Orthorhombic Ni2CuAg3 from first principles

Ni2CuAg3 was built from NiCu2 (Immm; itself made from Cu by substitution) by replacing 75% of the Cu by Ag in an ordered pattern.

GPAW relaxed the cell in PBEsol, with GPAW's PBE PAW data sets, plane waves to 600 eV, Gaussian smearing of 0.1 eV. A copy was also relaxed with the machine-learned potential MACE-MPA-0.

Computing times, on virtual CPUs of a shared server
Method | k-points | One run
PBEsol (GPAW) | 11×11×11 | 3 min on 8 CPUs
r2SCAN+rVV10 (VASP) | 11×11×11 | not given
MACE-MPA-0 | n/a | under 1 s on 1 CPU
One run is the wall time to compute the 6-atom cell from scratch, at fixed geometry with those k-points, plus any analysis of its bands, orbitals and charges, which differs between methods.

The density of states is a broadened average over interpolated bands, and can be 20% or more from the value at the Fermi level itself. The orbitals' densities at the program's own Fermi level add up to more than the PBEsol density of states. Two such values in three are over 10% too low, and some by half. The properties listed below are for a state with no moment on Ni.

Property | PBEsol | MACE-MPA-0
Formation energy (eV/atom) | 0.180 | 0.191
Volume per atom (Å³) | 13.68 | 14.69
Bulk modulus (GPa) | n/a | 108
Density of states within 0.4 eV of E_F (states/eV per atom) | 0.77 | n/a

It has no band gap in PBEsol, and the states at the Fermi level are mainly Ni d.

At 0 K, local-orbital PBE in the program SIESTA finds no imaginary vibration at the zone centre. In PBEsol it is unstable against its elements.

The crystal is orthorhombic (Amm2). Its primitive cell in POSCAR format:
Ni2CuAg3
1.0
2.7025 2.7025 0
-2.702 2.702 0
-1.3512 -1.3512 5.6211
Ni Ag Cu
2 3 1
Direct
0.0047 0.5 0.0095
0.5046 0 0.0091
0.84 0 0.68
0.3405 0.5 0.681
0.1589 0 0.3179
0.6513 0.5 0.3025